Relaxed structures: Y2PdGa

In Y2PdGa, one Ga atom in 8 was replaced by Al, Si or Ge. All runs used one cell of 32 atoms, in which the atoms and the lattice relaxed.

Y2PdGa (P4/mmm), relaxed in r2SCAN:
{"group": "P4/mmm", "cell": {"a": 3.525, "c": 7.131}, "sites": [["Ga", "1d", 0.5, 0.5, 0.5], ["Pd", "1c", 0.5, 0.5, 0], ["Y", "2g", 0, 0, 0.242]]}

Y2PdGa (P4/mmm), relaxed in PBEsol:
{"group": "P4/mmm", "cell": {"a": 3.499, "c": 6.989}, "sites": [["Ga", "1d", 0.5, 0.5, 0.5], ["Pd", "1c", 0.5, 0.5, 0], ["Y", "2g", 0, 0, 0.2427]]}

Y2PdGa (P4/mmm), relaxed in HSE06:
{"group": "P4/mmm", "cell": {"a": 3.507, "c": 7.264}, "sites": [["Ga", "1d", 0.5, 0.5, 0.5], ["Pd", "1c", 0.5, 0.5, 0], ["Y", "2g", 0, 0, 0.2401]]}

Al substituting for Ga in Y2PdGa (P4/mmm), 1 in 8, relaxed in r2SCAN:
{"group": "I4/mmm", "cell": {"a": 9.982, "c": 14.262}, "sites": [["Al", "2a", 0, 0, 0], ["Ga", "2b", 0, 0, 0.5], ["Ga", "4c", 0, 0.5, 0], ["Ga", "8h", 0.247, 0.247, 0], ["Pd", "4d", 0, 0.5, 0.25], ["Pd", "4e", 0, 0, 0.2464], ["Pd", "8f", 0.25, 0.25, 0.25], ["Y", "16n", 0, 0.2492, 0.3719], ["Y", "16n", 0, 0.252, 0.1304]]}

Al substituting for Ga in Y2PdGa (P4/mmm), 1 in 8, relaxed in PBEsol:
{"group": "I4/mmm", "cell": {"a": 9.907, "c": 13.982}, "sites": [["Al", "2a", 0, 0, 0], ["Ga", "2b", 0, 0, 0.5], ["Ga", "4c", 0, 0.5, 0], ["Ga", "8h", 0.2475, 0.2475, 0], ["Pd", "4d", 0, 0.5, 0.25], ["Pd", "4e", 0, 0, 0.2468], ["Pd", "8f", 0.25, 0.25, 0.25], ["Y", "16n", 0, 0.2492, 0.3722], ["Y", "16n", 0, 0.252, 0.13]]}

Al substituting for Ga in Y2PdGa (P4/mmm), 1 in 8, relaxed in HSE06:
{"group": "I4/mmm", "cell": {"a": 9.926, "c": 14.538}, "sites": [["Al", "2a", 0, 0, 0], ["Ga", "2b", 0, 0, 0.5], ["Ga", "4c", 0, 0.5, 0], ["Ga", "8h", 0.2469, 0.2469, 0], ["Pd", "4d", 0, 0.5, 0.25], ["Pd", "4e", 0, 0, 0.2475], ["Pd", "8f", 0.25, 0.25, 0.25], ["Y", "16n", 0, 0.2495, 0.3709], ["Y", "16n", 0, 0.2516, 0.1313]]}

Si substituting for Ga in Y2PdGa (P4/mmm), 1 in 8, relaxed in r2SCAN:
{"group": "I4/mmm", "cell": {"a": 9.907, "c": 14.404}, "sites": [["Ga", "2b", 0, 0, 0.5], ["Ga", "4c", 0, 0.5, 0], ["Ga", "8h", 0.2452, 0.2452, 0.5], ["Pd", "4d", 0, 0.5, 0.25], ["Pd", "4e", 0, 0, 0.257], ["Pd", "8f", 0.25, 0.25, 0.25], ["Si", "2a", 0, 0, 0], ["Y", "16n", 0, 0.2468, 0.1274], ["Y", "16n", 0, 0.2513, 0.3696]]}

Si substituting for Ga in Y2PdGa (P4/mmm), 1 in 8, relaxed in PBEsol:
{"group": "I4/mmm", "cell": {"a": 9.833, "c": 14.129}, "sites": [["Ga", "2b", 0, 0, 0.5], ["Ga", "4c", 0, 0.5, 0], ["Ga", "8h", 0.2459, 0.2459, 0.5], ["Pd", "4d", 0, 0.5, 0.25], ["Pd", "4e", 0, 0, 0.2572], ["Pd", "8f", 0.25, 0.25, 0.25], ["Si", "2a", 0, 0, 0], ["Y", "16n", 0, 0.2466, 0.1274], ["Y", "16n", 0, 0.2514, 0.37]]}

Si substituting for Ga in Y2PdGa (P4/mmm), 1 in 8, relaxed in HSE06:
{"group": "I4/mmm", "cell": {"a": 9.904, "c": 14.505}, "sites": [["Ga", "2b", 0, 0, 0.5], ["Ga", "4c", 0, 0.5, 0], ["Ga", "8h", 0.2448, 0.2448, 0.5], ["Pd", "4d", 0, 0.5, 0.25], ["Pd", "4e", 0, 0, 0.2577], ["Pd", "8f", 0.25, 0.25, 0.25], ["Si", "2a", 0, 0, 0], ["Y", "16n", 0, 0.2466, 0.1276], ["Y", "16n", 0, 0.2514, 0.3689]]}

Ge substituting for Ga in Y2PdGa (P4/mmm), 1 in 8, relaxed in r2SCAN:
{"group": "I4/mmm", "cell": {"a": 9.909, "c": 14.436}, "sites": [["Ga", "2b", 0, 0, 0.5], ["Ga", "4c", 0, 0.5, 0], ["Ga", "8h", 0.2454, 0.2454, 0.5], ["Ge", "2a", 0, 0, 0], ["Pd", "4d", 0, 0.5, 0.25], ["Pd", "4e", 0, 0, 0.2569], ["Pd", "8f", 0.25, 0.25, 0.25], ["Y", "16n", 0, 0.2479, 0.1282], ["Y", "16n", 0, 0.251, 0.3697]]}

Ge substituting for Ga in Y2PdGa (P4/mmm), 1 in 8, relaxed in PBEsol:
{"group": "I4/mmm", "cell": {"a": 9.834, "c": 14.166}, "sites": [["Ga", "2b", 0, 0, 0.5], ["Ga", "4c", 0, 0.5, 0], ["Ga", "8h", 0.2463, 0.2463, 0.5], ["Ge", "2a", 0, 0, 0], ["Pd", "4d", 0, 0.5, 0.25], ["Pd", "4e", 0, 0, 0.2565], ["Pd", "8f", 0.25, 0.25, 0.25], ["Y", "16n", 0, 0.2478, 0.1282], ["Y", "16n", 0, 0.251, 0.3701]]}

Ge substituting for Ga in Y2PdGa (P4/mmm), 1 in 8, relaxed in HSE06:
{"group": "I4/mmm", "cell": {"a": 9.908, "c": 14.54}, "sites": [["Ga", "2b", 0, 0, 0.5], ["Ga", "4c", 0, 0.5, 0], ["Ga", "8h", 0.2451, 0.2451, 0.5], ["Ge", "2a", 0, 0, 0], ["Pd", "4d", 0, 0.5, 0.25], ["Pd", "4e", 0, 0, 0.2572], ["Pd", "8f", 0.25, 0.25, 0.25], ["Y", "16n", 0, 0.2479, 0.1285], ["Y", "16n", 0, 0.2511, 0.3692]]}
